Relaxed structures: InGaAlAs3

Films of InGaAlAs3 with (010) faces were cut to different thicknesses. Each has the bulk's composition, and bare surfaces. Indices refer to the conventional cell of the ordered crystal (Cm). The in-plane lattice was held at the bulk's, and all atoms relaxed.

InGaAlAs3 (Cm), relaxed in PBEsol (GPAW):
{"group": "Cm", "cell": {"a": 13.623, "b": 4.11, "c": 5.813, "beta": 115.23}, "sites": [["Al", "2a", 0.3353, 0, 0.3359], ["As", "2a", 0.1671, 0, 0.9416], ["As", "2a", 0.3408, 0.5, 0.5778], ["As", "2a", 0.4923, 0, 0.2312], ["Ga", "2a", 0.4979, 0.5, 0.9976], ["In", "2a", 0.1666, 0.5, 0.6658]]}

The (010) surface of InGaAlAs3 (Cm), 4.1 Å film, relaxed in PBEsol (GPAW):
12
Lattice="12.3235 0.0003 0 -0.0033 5.8133 0 0 0 15.0523" pbc="T T F"
As 0.121 1.614 6.236
As 8.099 1.614 6.215
As 4.099 1.815 6.268
In 10.266 2.661 7.234
Al 2.051 2.686 7.283
Ga 6.165 2.691 7.255
Ga 0.002 5.597 7.797
In 4.103 5.567 7.819
Al 8.211 5.593 7.769
As 1.935 4.521 8.838
As 6.281 4.521 8.816
As 10.259 4.722 8.784

The (010) surface of InGaAlAs3 (Cm), 6.2 Å film, relaxed in PBEsol (GPAW):
18
Lattice="12.3235 0.0003 0 -0.0033 5.8133 0 0 0 17.1045" pbc="T T F"
As 4.103 1.555 6.186
As 0.129 1.351 6.283
As 8.091 1.357 6.297
In 10.275 2.691 6.844
Al 2.074 2.682 6.918
Ga 6.136 2.683 6.912
Ga 0.023 0.289 8.552
In 4.102 0.286 8.552
Al 8.192 0.279 8.552
As 1.97 4.515 8.552
As 6.236 4.526 8.552
As 10.266 4.71 8.552
Al 2.074 2.682 10.187
Ga 6.136 2.683 10.192
In 10.275 2.691 10.261
As 0.129 1.351 10.821
As 8.091 1.357 10.808
As 4.103 1.555 10.919

The (010) surface of InGaAlAs3 (Cm), 8.2 Å film, relaxed in PBEsol (GPAW):
24
Lattice="12.3235 0.0003 0 -0.0033 5.8133 0 0 0 19.1568" pbc="T T F"
As 8.081 1.367 6.25
As 4.101 1.57 6.182
As 0.139 1.35 6.258
Al 2.071 2.612 7.048
Ga 6.138 2.626 7.024
In 10.276 2.608 6.955
Ga 0.028 0.158 8.42
In 4.106 0.165 8.424
Al 8.187 0.17 8.4
As 6.249 4.451 8.64
As 10.259 4.647 8.563
As 1.967 4.436 8.657
As 0.089 1.545 10.517
As 8.131 1.53 10.5
As 4.099 1.74 10.593
Ga 6.188 3.065 10.737
In 10.266 3.072 10.732
Al 2.024 3.077 10.757
Al 8.231 5.519 12.109
Ga 12.298 5.533 12.133
In 4.113 5.515 12.202
As 1.918 4.273 12.907
As 6.299 4.257 12.899
As 10.261 4.477 12.975
